Relaxed structures: CdHg3SeTe3

In CdHg3SeTe3, every Cd atom was replaced by Mg or Zn. Each began in the structure of CdHg3SeTe3, and the atoms and the lattice relaxed within its symmetry.

CdHg3SeTe3 (R3m), relaxed in MS-B86bl (VASP):
{"group": "R3m", "cell": {"a": 9.155, "c": 11.244}, "sites": [["Cd", "3a", 0, 0, 0.9851], ["Hg", "9b", 0.1684, 0.3368, 0.3376], ["Se", "3a", 0, 0, 0.7462], ["Te", "9b", 0.003, 0.5015, 0.7519]]}

CdHg3SeTe3 (R3m), relaxed in LDA (CP2K):
{"group": "R3m", "cell": {"a": 9.002, "c": 11.053}, "sites": [["Cd", "3a", 0, 0, 0.9857], ["Hg", "9b", 0.1705, 0.3411, 0.3378], ["Se", "3a", 0, 0, 0.7473], ["Te", "9b", 0.0035, 0.5018, 0.7512]]}

MgHg3SeTe3 (R3m), relaxed in r2SCAN (our DFT code):
{"group": "R3m", "cell": {"a": 9.089, "c": 11.185}, "sites": [["Hg", "9b", 0.1671, 0.3342, 0.3408], ["Mg", "3a", 0, 0, 0.9764], ["Se", "3a", 0, 0, 0.7463], ["Te", "9b", 0.0118, 0.5059, 0.7516]]}

MgHg3SeTe3 (R3m), relaxed in PBEsol (our DFT code):
{"group": "R3m", "cell": {"a": 9.008, "c": 11.121}, "sites": [["Hg", "9b", 0.1669, 0.3339, 0.341], ["Mg", "3a", 0, 0, 0.9747], ["Se", "3a", 0, 0, 0.7434], ["Te", "9b", 0.0117, 0.5058, 0.753]]}

MgHg3SeTe3 (R3m), relaxed in MS-B86bl (VASP):
{"group": "R3m", "cell": {"a": 9.115, "c": 11.215}, "sites": [["Hg", "9b", 0.0004, 0.5002, 0.0067], ["Mg", "3a", 0, 0, 0.9773], ["Se", "3a", 0, 0, 0.7455], ["Te", "9b", 0.0085, 0.5042, 0.7524]]}

MgHg3SeTe3 (R3m), relaxed in LDA (CP2K):
{"group": "R3m", "cell": {"a": 8.964, "c": 11.049}, "sites": [["Hg", "9b", 0.1676, 0.3352, 0.3412], ["Mg", "3a", 0, 0, 0.9746], ["Se", "3a", 0, 0, 0.7424], ["Te", "9b", 0.0109, 0.5055, 0.7531]]}

ZnHg3SeTe3 (R3m), relaxed in r2SCAN (our DFT code):
{"group": "R3m", "cell": {"a": 8.997, "c": 10.988}, "sites": [["Hg", "9b", 0.1677, 0.3354, 0.3408], ["Se", "3a", 0, 0, 0.7561], ["Te", "9b", 0.0205, 0.5103, 0.7469], ["Zn", "3a", 0, 0, 0.9806]]}

ZnHg3SeTe3 (R3m), relaxed in PBEsol (our DFT code):
{"group": "R3m", "cell": {"a": 8.919, "c": 10.891}, "sites": [["Hg", "9b", 0.1685, 0.3371, 0.3398], ["Se", "3a", 0, 0, 0.7565], ["Te", "9b", 0.0195, 0.5097, 0.7472], ["Zn", "3a", 0, 0, 0.9824]]}

ZnHg3SeTe3 (R3m), relaxed in MS-B86bl (VASP):
{"group": "R3m", "cell": {"a": 9.006, "c": 11.004}, "sites": [["Hg", "9b", 0.1677, 0.3355, 0.3388], ["Se", "3a", 0, 0, 0.7573], ["Te", "9b", 0.0173, 0.5087, 0.7474], ["Zn", "3a", 0, 0, 0.9842]]}

ZnHg3SeTe3 (R3m), relaxed in LDA (CP2K):
{"group": "R3m", "cell": {"a": 8.868, "c": 10.812}, "sites": [["Hg", "9b", 0.1699, 0.3399, 0.3391], ["Se", "3a", 0, 0, 0.7581], ["Te", "9b", 0.0186, 0.5093, 0.7466], ["Zn", "3a", 0, 0, 0.9847]]}

MgHg3SeTe3 (R3m), held on the lattice of CdHg3SeTe3, relaxed in r2SCAN (our DFT code):
{"group": "R3m", "cell": {"a": 9.145, "c": 11.228}, "sites": [["Hg", "9b", 0.1676, 0.3351, 0.3403], ["Mg", "3a", 0, 0, 0.978], ["Se", "3a", 0, 0, 0.7474], ["Te", "9b", 0.0106, 0.5053, 0.7512]]}

MgHg3SeTe3 (R3m), held on the lattice of CdHg3SeTe3, relaxed in PBEsol (our DFT code):
{"group": "R3m", "cell": {"a": 9.056, "c": 11.126}, "sites": [["Hg", "9b", 0.1675, 0.335, 0.3407], ["Mg", "3a", 0, 0, 0.9766], ["Se", "3a", 0, 0, 0.7444], ["Te", "9b", 0.0101, 0.5051, 0.7523]]}

MgHg3SeTe3 (R3m), held on the lattice of CdHg3SeTe3, relaxed in MS-B86bl (VASP):
{"group": "R3m", "cell": {"a": 9.156, "c": 11.244}, "sites": [["Hg", "9b", 0.1667, 0.3334, 0.3398], ["Mg", "3a", 0, 0, 0.9782], ["Se", "3a", 0, 0, 0.7461], ["Te", "9b", 0.0077, 0.5039, 0.7521]]}

MgHg3SeTe3 (R3m), held on the lattice of CdHg3SeTe3, relaxed in LDA (CP2K):
{"group": "R3m", "cell": {"a": 9.002, "c": 11.054}, "sites": [["Hg", "9b", 0.1685, 0.3371, 0.3404], ["Mg", "3a", 0, 0, 0.9778], ["Se", "3a", 0, 0, 0.7443], ["Te", "9b", 0.0088, 0.5044, 0.7523]]}
